Crystal record: Na2Li4CdCl8 (I4/mmm)

This crystal was derived from Na6CdCl8 (Fm-3m) by replacing 66.7% of the Na by Li in an ordered pattern.

GPAW relaxed the cell in PBE, with GPAW's PBE PAW data sets, plane waves to 550 eV, Gaussian smearing of 0.02 eV. That geometry also served for the hybrid HSE06 (VASP) and r2SCAN (VASP). A copy was also relaxed with the machine-learned potential SevenNet-0+D3(BJ).

Computing times, on virtual CPUs of a shared server
Method | k-points | One run
PBE (GPAW) | 4×4×4 | 3.9 min on 2 CPUs
r2SCAN (VASP) | 4×4×4 | not given
HSE06 (VASP) | 2×2×2 | not given
SevenNet-0+D3(BJ) | n/a | under 1 s on 1 CPU
One run is the wall time to compute the 15-atom cell from scratch, at fixed geometry with those k-points, plus any analysis of its bands, orbitals and charges, which differs between methods.

data_Na2Li4CdCl8
_symmetry_space_group_name_H-M 'I4/mmm'
_symmetry_Int_Tables_number 139
_cell_length_a 7.643
_cell_length_b 7.643
_cell_length_c 10.797
_cell_angle_alpha 90
_cell_angle_beta 90
_cell_angle_gamma 90
loop_
_atom_site_label
_atom_site_fract_x
_atom_site_fract_y
_atom_site_fract_z
Na1 0 0.5 0
Li1 0.25 0.25 0.25
Cl1 0.2441 0.2441 0
Cl2 0 0.5 0.25
Cl3 0 0 0.2457
Cd1 0 0 0

Na has 6 Cl at 2.70 Å; Li has 6 Cl at 2.70 Å; Cd has 6 Cl at 2.64 to 2.65 Å.

Band gap (eV): PBE gives 4.17, HSE06 gives 5.62, r2SCAN gives 4.84
Formation energy (eV/atom): PBE gives −1.683, SevenNet-0+D3(BJ) gives −1.824
Volume per atom (Å³): PBE gives 21.03, SevenNet-0+D3(BJ) gives 19.57
Bulk modulus (GPa): PBE gives 24, SevenNet-0+D3(BJ) gives 29
Harmonic-mean electron mass (m_e): PBE gives 0.508, r2SCAN gives 0.521
Shear modulus (GPa): PBE gives 12, SevenNet-0+D3(BJ) gives 17

In PBE the gap is direct; the valence edge is mainly Cl p.

At 0 K, PBE finds it unstable, with imaginary vibration at the zone centre (down to 40i cm⁻¹), though local-orbital PBEsol+D3(BJ) in the program SIESTA finds no imaginary vibration at the zone centre.